Relaxed structures: Sn4S3Se

Biaxial strain was applied to Sn4S3Se in the (001) plane. Positive strain is tensile. Indices refer to the conventional cell of the ordered crystal (Cmmm). On the cubic axes of the simpler crystal in which S and Se aren't told apart, (001) is of the type {110}. The atoms and the rest of the lattice relaxed, so that the only stress is the imposed one.

Sn4S3Se (Cmmm), +0.75% biaxial strain in the (001) plane, relaxed in PBEsol (VASP):
{"group": "Cmmm", "cell": {"a": 8.251, "b": 11.676, "c": 4.076}, "sites": [["S", "2d", 0, 0, 0.5], ["S", "4e", 0.25, 0.25, 0], ["Se", "2c", 0, 0.5, 0.5], ["Sn", "4g", 0.2428, 0, 0], ["Sn", "4j", 0, 0.2468, 0.5]]}

Sn4S3Se (Cmmm), +1.5% biaxial strain in the (001) plane, relaxed in PBEsol (VASP):
{"group": "Cmmm", "cell": {"a": 8.313, "b": 11.763, "c": 4.053}, "sites": [["S", "2d", 0, 0, 0.5], ["S", "4e", 0.25, 0.25, 0], ["Se", "2c", 0, 0.5, 0.5], ["Sn", "4g", 0.2427, 0, 0], ["Sn", "4j", 0, 0.2471, 0.5]]}

Sn4S3Se (Cmmm), +2.25% biaxial strain in the (001) plane, relaxed in PBEsol (VASP):
{"group": "Cmmm", "cell": {"a": 8.374, "b": 11.85, "c": 4.031}, "sites": [["S", "2d", 0, 0, 0.5], ["S", "4e", 0.25, 0.25, 0], ["Se", "2c", 0, 0.5, 0.5], ["Sn", "4g", 0.2426, 0, 0], ["Sn", "4j", 0, 0.2473, 0.5]]}

Sn4S3Se (Cmmm), +2.25% biaxial strain in the (001) plane, other dimensions held, relaxed in PBEsol (VASP):
{"group": "Cmmm", "cell": {"a": 8.374, "b": 11.85, "c": 4.1}, "sites": [["S", "2d", 0, 0, 0.5], ["S", "4e", 0.25, 0.25, 0], ["Se", "2c", 0, 0.5, 0.5], ["Sn", "4g", 0.2429, 0, 0], ["Sn", "4j", 0, 0.247, 0.5]]}
